Relaxed structures: AgCuAu2Sn2

A uniaxial stress strained AgCuAu2Sn2 along [100]. Positive strain is tensile. Indices refer to the conventional cell of the ordered crystal (Immm). On the tetragonal axes of the simpler crystal in which Cu and Ag aren't told apart, [100] is of the type <100>. The atoms and the rest of the lattice relaxed, so that the only stress is the imposed one.

AgCuAu2Sn2 (Immm), relaxed in AM05 (SIESTA):
{"group": "Immm", "cell": {"a": 3.836, "b": 4.257, "c": 13.907}, "sites": [["Ag", "2d", 0, 0.5, 0], ["Au", "4i", 0, 0, 0.1322], ["Cu", "2b", 0, 0.5, 0.5], ["Sn", "4i", 0, 0, 0.3328]]}

AgCuAu2Sn2 (Immm), -2% uniaxial strain along [100], relaxed in r2SCAN (VASP):
{"group": "Immm", "cell": {"a": 3.953, "b": 4.249, "c": 13.687}, "sites": [["Ag", "2d", 0, 0.5, 0], ["Au", "4i", 0, 0, 0.1358], ["Cu", "2b", 0, 0.5, 0.5], ["Sn", "4i", 0, 0, 0.3368]]}

AgCuAu2Sn2 (Immm), -2% uniaxial strain along [100], relaxed in PBEsol (VASP):
{"group": "Immm", "cell": {"a": 3.893, "b": 4.214, "c": 13.668}, "sites": [["Ag", "2d", 0, 0.5, 0], ["Au", "4i", 0, 0, 0.1343], ["Cu", "2b", 0, 0.5, 0.5], ["Sn", "4i", 0, 0, 0.3353]]}

AgCuAu2Sn2 (Immm), -2% uniaxial strain along [100], relaxed in AM05 (SIESTA) (doubtful: it relaxed to a cell whose proportions differ from the given one's by over 8%):
{"group": "Immm", "cell": {"a": 3.76, "b": 4.284, "c": 14.09}, "sites": [["Ag", "2d", 0, 0.5, 0], ["Au", "4i", 0, 0, 0.1316], ["Cu", "2b", 0, 0.5, 0.5], ["Sn", "4i", 0, 0, 0.331]]}

AgCuAu2Sn2 (Immm), -1% uniaxial strain along [100], relaxed in r2SCAN (VASP):
{"group": "Immm", "cell": {"a": 3.993, "b": 4.233, "c": 13.614}, "sites": [["Ag", "2d", 0, 0.5, 0], ["Au", "4i", 0, 0, 0.136], ["Cu", "2b", 0, 0.5, 0.5], ["Sn", "4i", 0, 0, 0.3377]]}

AgCuAu2Sn2 (Immm), -1% uniaxial strain along [100], relaxed in PBEsol (VASP):
{"group": "Immm", "cell": {"a": 3.933, "b": 4.199, "c": 13.592}, "sites": [["Ag", "2d", 0, 0.5, 0], ["Au", "4i", 0, 0, 0.1347], ["Cu", "2b", 0, 0.5, 0.5], ["Sn", "4i", 0, 0, 0.3363]]}

AgCuAu2Sn2 (Immm), -1% uniaxial strain along [100], relaxed in AM05 (SIESTA) (doubtful: it relaxed to a cell whose proportions differ from the given one's by over 8%):
{"group": "Immm", "cell": {"a": 3.798, "b": 4.27, "c": 13.999}, "sites": [["Ag", "2d", 0, 0.5, 0], ["Au", "4i", 0, 0, 0.1318], ["Cu", "2b", 0, 0.5, 0.5], ["Sn", "4i", 0, 0, 0.3318]]}

AgCuAu2Sn2 (Immm), +1% uniaxial strain along [100], relaxed in r2SCAN (VASP):
{"group": "Immm", "cell": {"a": 4.074, "b": 4.206, "c": 13.5}, "sites": [["Ag", "2d", 0, 0.5, 0], ["Au", "4i", 0, 0, 0.1366], ["Cu", "2b", 0, 0.5, 0.5], ["Sn", "4i", 0, 0, 0.3394]]}

AgCuAu2Sn2 (Immm), +1% uniaxial strain along [100], relaxed in PBEsol (VASP):
{"group": "Immm", "cell": {"a": 4.012, "b": 4.173, "c": 13.46}, "sites": [["Ag", "2d", 0, 0.5, 0], ["Au", "4i", 0, 0, 0.1353], ["Cu", "2b", 0, 0.5, 0.5], ["Sn", "4i", 0, 0, 0.3381]]}

AgCuAu2Sn2 (Immm), +1% uniaxial strain along [100], relaxed in AM05 (SIESTA):
{"group": "Immm", "cell": {"a": 3.875, "b": 4.246, "c": 13.799}, "sites": [["Ag", "2d", 0, 0.5, 0], ["Au", "4i", 0, 0, 0.1325], ["Cu", "2b", 0, 0.5, 0.5], ["Sn", "4i", 0, 0, 0.3339]]}

AgCuAu2Sn2 (Immm), +2% uniaxial strain along [100], relaxed in r2SCAN (VASP):
{"group": "Immm", "cell": {"a": 4.114, "b": 4.186, "c": 13.464}, "sites": [["Ag", "2d", 0, 0.5, 0], ["Au", "4i", 0, 0, 0.137], ["Cu", "2b", 0, 0.5, 0.5], ["Sn", "4i", 0, 0, 0.3401]]}

AgCuAu2Sn2 (Immm), +2% uniaxial strain along [100], relaxed in PBEsol (VASP):
{"group": "Immm", "cell": {"a": 4.052, "b": 4.158, "c": 13.412}, "sites": [["Ag", "2d", 0, 0.5, 0], ["Au", "4i", 0, 0, 0.1356], ["Cu", "2b", 0, 0.5, 0.5], ["Sn", "4i", 0, 0, 0.3389]]}

AgCuAu2Sn2 (Immm), +2% uniaxial strain along [100], relaxed in AM05 (SIESTA):
{"group": "Immm", "cell": {"a": 3.913, "b": 4.231, "c": 13.723}, "sites": [["Ag", "2d", 0, 0.5, 0], ["Au", "4i", 0, 0, 0.1327], ["Cu", "2b", 0, 0.5, 0.5], ["Sn", "4i", 0, 0, 0.3347]]}

AgCuAu2Sn2 (Immm), +2% uniaxial strain along [100], other dimensions held, relaxed in r2SCAN (VASP):
{"group": "Immm", "cell": {"a": 4.114, "b": 4.22, "c": 13.552}, "sites": [["Ag", "2d", 0, 0.5, 0], ["Au", "4i", 0, 0, 0.1364], ["Cu", "2b", 0, 0.5, 0.5], ["Sn", "4i", 0, 0, 0.3395]]}

AgCuAu2Sn2 (Immm), +2% uniaxial strain along [100], other dimensions held, relaxed in PBEsol (VASP):
{"group": "Immm", "cell": {"a": 4.052, "b": 4.186, "c": 13.518}, "sites": [["Ag", "2d", 0, 0.5, 0], ["Au", "4i", 0, 0, 0.135], ["Cu", "2b", 0, 0.5, 0.5], ["Sn", "4i", 0, 0, 0.3382]]}

AgCuAu2Sn2 (Immm), +2% uniaxial strain along [100], other dimensions held, relaxed in AM05 (SIESTA):
{"group": "Immm", "cell": {"a": 3.913, "b": 4.257, "c": 13.906}, "sites": [["Ag", "2d", 0, 0.5, 0], ["Au", "4i", 0, 0, 0.1318], ["Cu", "2b", 0, 0.5, 0.5], ["Sn", "4i", 0, 0, 0.3334]]}
